Relaxed structures: KMgNiO6I

Biaxial strain was applied to KMgNiO6I in the (0001) plane. Positive strain is tensile. Indices refer to the conventional cell of the ordered crystal (P312). The atoms and the rest of the lattice relaxed, so that the only stress is the imposed one.

KMgNiO6I (P312), +1.2% biaxial strain in the (0001) plane, spin-polarized, relaxed in r2SCAN (VASP):
{"group": "P312", "cell": {"a": 5.246, "c": 6.443}, "sites": [["I", "1f", "2/3", "1/3", 0.5], ["K", "1a", 0, 0, 0], ["Mg", "1b", 0, 0, 0.5], ["Ni", "1d", "1/3", "2/3", 0.5], ["O", "6l", 0.3614, 0.0284, 0.6585]]}

KMgNiO6I (P312), +1.2% biaxial strain in the (0001) plane, spin-polarized, relaxed in PBEsol (VASP):
{"group": "P312", "cell": {"a": 5.245, "c": 6.441}, "sites": [["I", "1f", "2/3", "1/3", 0.5], ["K", "1a", 0, 0, 0], ["Mg", "1b", 0, 0, 0.5], ["Ni", "1d", "1/3", "2/3", 0.5], ["O", "6l", 0.359, 0.0225, 0.6597]]}

KMgNiO6I (P312), +2.4% biaxial strain in the (0001) plane, spin-polarized, relaxed in r2SCAN (VASP):
{"group": "P312", "cell": {"a": 5.308, "c": 6.428}, "sites": [["I", "1f", "2/3", "1/3", 0.5], ["K", "1a", 0, 0, 0], ["Mg", "1b", 0, 0, 0.5], ["Ni", "1d", "1/3", "2/3", 0.5], ["O", "6l", 0.3627, 0.0297, 0.6576]]}

KMgNiO6I (P312), +2.4% biaxial strain in the (0001) plane, spin-polarized, relaxed in PBEsol (VASP):
{"group": "P312", "cell": {"a": 5.307, "c": 6.426}, "sites": [["I", "1f", "2/3", "1/3", 0.5], ["K", "1a", 0, 0, 0], ["Mg", "1b", 0, 0, 0.5], ["Ni", "1d", "1/3", "2/3", 0.5], ["O", "6l", 0.3601, 0.0235, 0.6586]]}

KMgNiO6I (P312), +3.6% biaxial strain in the (0001) plane, spin-polarized, relaxed in r2SCAN (VASP):
{"group": "P312", "cell": {"a": 5.37, "c": 6.415}, "sites": [["I", "1f", "2/3", "1/3", 0.5], ["K", "1a", 0, 0, 0], ["Mg", "1b", 0, 0, 0.5], ["Ni", "1d", "1/3", "2/3", 0.5], ["O", "6l", 0.364, 0.031, 0.6568]]}

KMgNiO6I (P312), +3.6% biaxial strain in the (0001) plane, spin-polarized, relaxed in PBEsol (VASP):
{"group": "P312", "cell": {"a": 5.369, "c": 6.413}, "sites": [["I", "1f", "2/3", "1/3", 0.5], ["K", "1a", 0, 0, 0], ["Mg", "1b", 0, 0, 0.5], ["Ni", "1d", "1/3", "2/3", 0.5], ["O", "6l", 0.3612, 0.0246, 0.6576]]}

KMgNiO6I (P312), +3.6% biaxial strain in the (0001) plane, other dimensions held, spin-polarized, relaxed in r2SCAN (VASP):
{"group": "P312", "cell": {"a": 5.37, "c": 6.461}, "sites": [["I", "1f", "2/3", "1/3", 0.5], ["K", "1a", 0, 0, 0], ["Mg", "1b", 0, 0, 0.5], ["Ni", "1d", "1/3", "2/3", 0.5], ["O", "6l", 0.364, 0.031, 0.6557]]}

KMgNiO6I (P312), +3.6% biaxial strain in the (0001) plane, other dimensions held, spin-polarized, relaxed in PBEsol (VASP):
{"group": "P312", "cell": {"a": 5.369, "c": 6.458}, "sites": [["I", "1f", "2/3", "1/3", 0.5], ["K", "1a", 0, 0, 0], ["Mg", "1b", 0, 0, 0.5], ["Ni", "1d", "1/3", "2/3", 0.5], ["O", "6l", 0.3613, 0.0247, 0.6566]]}
